Relaxed structures: MnCo2Si

In MnCo2Si, one Co atom in 16 was replaced by Al, Ru or Au. All runs used one cell of 32 atoms, in which the atoms and the lattice relaxed.

Al substituting for Co in MnCo2Si (Fm-3m), 1 in 16, spin-polarized, relaxed in r2SCAN:
{"group": "F-43m", "cell": {"a": 11.226}, "sites": [["Al", "4a", 0, 0, 0], ["Co", "4b", 0, 0, 0.5], ["Co", "4c", 0.25, 0.25, 0.25], ["Co", "4d", 0.25, 0.25, 0.75], ["Co", "24f", 0, 0, 0.2473], ["Co", "24g", 0.0001, 0.25, 0.75], ["Mn", "16e", 0.1239, 0.1239, 0.6239], ["Mn", "16e", 0.1265, 0.1265, 0.1265], ["Si", "16e", 0.1247, 0.1247, 0.3753], ["Si", "16e", 0.1304, 0.1304, 0.8696]]}

Al substituting for Co in MnCo2Si (Fm-3m), 1 in 16, spin-polarized, relaxed in PBEsol:
{"group": "F-43m", "cell": {"a": 11.178}, "sites": [["Al", "4a", 0, 0, 0], ["Co", "4b", 0, 0, 0.5], ["Co", "4c", 0.25, 0.25, 0.25], ["Co", "4d", 0.25, 0.25, 0.75], ["Co", "24f", 0, 0, 0.2472], ["Co", "24g", 0, 0.25, 0.25], ["Mn", "16e", 0.124, 0.124, 0.624], ["Mn", "16e", 0.1266, 0.1266, 0.1266], ["Si", "16e", 0.1245, 0.1245, 0.3755], ["Si", "16e", 0.1304, 0.1304, 0.8696]]}

Al substituting for Co in MnCo2Si (Fm-3m), 1 in 16, spin-polarized, relaxed in HSE06:
{"group": "F-43m", "cell": {"a": 11.337}, "sites": [["Al", "4a", 0, 0, 0], ["Co", "4b", 0, 0, 0.5], ["Co", "4c", 0.25, 0.25, 0.25], ["Co", "4d", 0.25, 0.25, 0.75], ["Co", "24f", 0, 0, 0.2451], ["Co", "24g", 0.0012, 0.25, 0.75], ["Mn", "16e", 0.1232, 0.1232, 0.6232], ["Mn", "16e", 0.1301, 0.1301, 0.1301], ["Si", "16e", 0.1237, 0.1237, 0.3763], ["Si", "16e", 0.1338, 0.1338, 0.8662]]}

Ru substituting for Co in MnCo2Si (Fm-3m), 1 in 16, spin-polarized, relaxed in r2SCAN:
{"group": "F-43m", "cell": {"a": 11.216}, "sites": [["Co", "4b", 0, 0, 0.5], ["Co", "4c", 0.25, 0.25, 0.25], ["Co", "4d", 0.25, 0.25, 0.75], ["Co", "24f", 0, 0, 0.2503], ["Co", "24g", 0.0003, 0.25, 0.25], ["Mn", "16e", 0.1248, 0.1248, 0.6248], ["Mn", "16e", 0.1279, 0.1279, 0.1279], ["Ru", "4a", 0, 0, 0], ["Si", "16e", 0.1243, 0.1243, 0.3757], ["Si", "16e", 0.1272, 0.1272, 0.8728]]}

Ru substituting for Co in MnCo2Si (Fm-3m), 1 in 16, spin-polarized, relaxed in PBEsol:
{"group": "F-43m", "cell": {"a": 11.165}, "sites": [["Co", "4b", 0, 0, 0.5], ["Co", "4c", 0.25, 0.25, 0.25], ["Co", "4d", 0.25, 0.25, 0.75], ["Co", "24f", 0, 0, 0.2502], ["Co", "24g", 0.0003, 0.25, 0.25], ["Mn", "16e", 0.1247, 0.1247, 0.6247], ["Mn", "16e", 0.1278, 0.1278, 0.1278], ["Ru", "4a", 0, 0, 0], ["Si", "16e", 0.1244, 0.1244, 0.3756], ["Si", "16e", 0.1273, 0.1273, 0.8727]]}

Au substituting for Co in MnCo2Si (Fm-3m), 1 in 16, spin-polarized, relaxed in r2SCAN:
{"group": "F-43m", "cell": {"a": 11.291}, "sites": [["Au", "4a", 0, 0, 0], ["Co", "4b", 0, 0, 0.5], ["Co", "4c", 0.25, 0.25, 0.25], ["Co", "4d", 0.25, 0.25, 0.75], ["Co", "24f", 0, 0, 0.2494], ["Co", "24g", 0.0009, 0.25, 0.75], ["Mn", "16e", 0.124, 0.124, 0.624], ["Mn", "16e", 0.1302, 0.1302, 0.1302], ["Si", "16e", 0.124, 0.124, 0.376], ["Si", "16e", 0.1317, 0.1317, 0.8683]]}

Au substituting for Co in MnCo2Si (Fm-3m), 1 in 16, spin-polarized, relaxed in PBEsol:
{"group": "F-43m", "cell": {"a": 11.234}, "sites": [["Au", "4a", 0, 0, 0], ["Co", "4b", 0, 0, 0.5], ["Co", "4c", 0.25, 0.25, 0.25], ["Co", "4d", 0.25, 0.25, 0.75], ["Co", "24f", 0, 0, 0.2496], ["Co", "24g", 0.0007, 0.25, 0.75], ["Mn", "16e", 0.124, 0.124, 0.624], ["Mn", "16e", 0.13, 0.13, 0.13], ["Si", "16e", 0.1239, 0.1239, 0.3761], ["Si", "16e", 0.1315, 0.1315, 0.8685]]}

Au substituting for Co in MnCo2Si (Fm-3m), 1 in 16, spin-polarized, relaxed in HSE06:
{"group": "F-43m", "cell": {"a": 11.328}, "sites": [["Au", "4a", 0, 0, 0], ["Co", "4b", 0, 0, 0.5], ["Co", "4c", 0.25, 0.25, 0.25], ["Co", "4d", 0.25, 0.25, 0.75], ["Co", "24f", 0, 0, 0.2488], ["Co", "24g", 0.0012, 0.25, 0.75], ["Mn", "16e", 0.1238, 0.1238, 0.6238], ["Mn", "16e", 0.1304, 0.1304, 0.1304], ["Si", "16e", 0.1239, 0.1239, 0.3761], ["Si", "16e", 0.1322, 0.1322, 0.8678]]}
